Magnetic moments of Li2CoMnF7 (C2/m)

The starting structure is that of Na2NiVF7 (Imma), with Ni replaced by Co, V replaced by Mn, and Na replaced by Li.

VASP relaxed the atoms and the lattice in PBE+U, with PBE PAW potentials (Li_sv, F, Mn_pv, Co), a 520 eV cutoff, Gaussian smearing of 0.05 eV, U = 3.9 eV on Mn d, U = 3.32 eV on Co d and 4×4×4 k-points along the computed cell's own vectors. r2SCAN was run once at that geometry, with no U, from the same starting spins. The spins are collinear and spin–orbit coupling is left out, so no moment has an orbital part. An atom's moment is the part within a sphere round it, so the atoms' moments needn't add up to the cell's. In a test, such moments on V to Ni lay typically 0.2 to 0.4 μB from measured ordered moments. In a test, a search of spin orders like the one below ended with antiparallel spins for three in four known antiferromagnets, and with parallel ones for seven in eight ferromagnets.

Computing times, on virtual CPUs of a shared Intel Xeon server
Method | k-points | Work | Runs | Total CPU time
PBE+U (VASP) | 4×4×4 | 1 cell of 22 atoms, relaxed | 12 | 12 h
r2SCAN (VASP) | 4×4×4 | 1 cell of 22 atoms, fixed geometry | 1 | 2.9 h
A total includes any relaxation, mostly from another method's geometry, and further runs for band edges, spin states, other properties or references, whose cells and meshes can differ.

A machine-learned potential finds that the relaxed structure, once disturbed, distorts and gains about 51 meV per atom or more. The relaxed crystal lies within 0.1 Å of the higher symmetry Imma. In a test of crystals so near a higher symmetry, about one in twenty had stopped over 1 meV per atom short of its minimum. The PBE+U formation energy is against the pure elements, each relaxed by the same method but with no U on Mn or Co. It includes the fitted corrections of Wang et al. (2021) that the Materials Project uses: −0.462 eV for each F, −1.668 eV for each Mn and −1.638 eV for each Co. In a test on known compounds, such values lay typically 0.05 eV per atom from measured enthalpies, and over 0.18 in one case of ten. It doesn't show whether the crystal is stable against other compounds.

Property | Method and value
Net spin moment of the 22-atom cell | PBE+U gives 6.00 μB, r2SCAN gives 6.00 μB
Formation energy | PBE+U gives −2.741 eV/atom
Volume | PBE+U gives 12.16 Å³ per atom

In PBE+U the state given has antiparallel spins that don't cancel, and a gap at the computed k-points. Its spins started with sizes of 5 μB on Mn and 4 μB on Co. The crystal was first relaxed from a start with parallel spins, and two other patterns of signs were then tried at that geometry. The lower lay 11 meV per atom of Co or Mn below the first state, so it was relaxed in its turn and is the one given. The first had parallel spins, with a net moment of 14.00 μB for this cell. An order that wasn't tried may lie lower. The same was done from low starting moments on Co, which ended 92 meV per atom higher, with up to 0.8 μB on Co. The relaxation kept the symmetry of the atoms and their starting spins. Any distortions of under 0.02 Å were then averaged out. The crystal started in the space group Imma and ended in C2/m. That change may belong to this one state at 0 K, and need not be seen in a sample.

The crystal is monoclinic (C2/m). Its 22-atom cell in extended XYZ format, in Å:
22
Lattice="-3.6177 5.1266 3.594 3.6177 -5.1379 3.6103 3.6177 5.1379 -3.6103" pbc="T T T"
Li 1.809 -2.569 1.805
Li 1.809 2.569 -1.805
Li 0 0 0
Li 0 5.132 -0.008
F 0 2.595 1.043
F 3.618 2.532 2.551
F 3.618 -0.901 1.947
F 0 6.027 1.647
F 3.618 4.239 -1.959
F 0 0.887 5.553
F -1.405 3.889 3.28
F 2.213 1.237 0.314
F 2.218 3.898 0.32
F 2.218 6.367 -0.336
F 5.022 1.237 0.314
F 1.405 3.889 3.28
F 1.4 1.229 3.274
F 1.4 -1.24 3.93
Mn 0 -0.006 3.602
Mn 3.618 0 0
Co -1.809 2.563 1.797
Co 1.809 2.563 1.797

Spin moments in μB, in the same order of atoms:
PBE+U: 0.00 0.00 0.00 0.00 0.07 0.07 −0.05 −0.05 0.05 0.05 0.03 0.03 0.01 0.01 0.03 0.03 0.01 0.01 3.88 −3.84 2.79 2.79
r2SCAN: 0.00 0.00 0.00 0.00 0.09 0.09 −0.05 −0.05 0.06 0.06 0.03 0.03 0.03 0.03 0.03 0.03 0.03 0.03 3.81 −3.86 2.79 2.79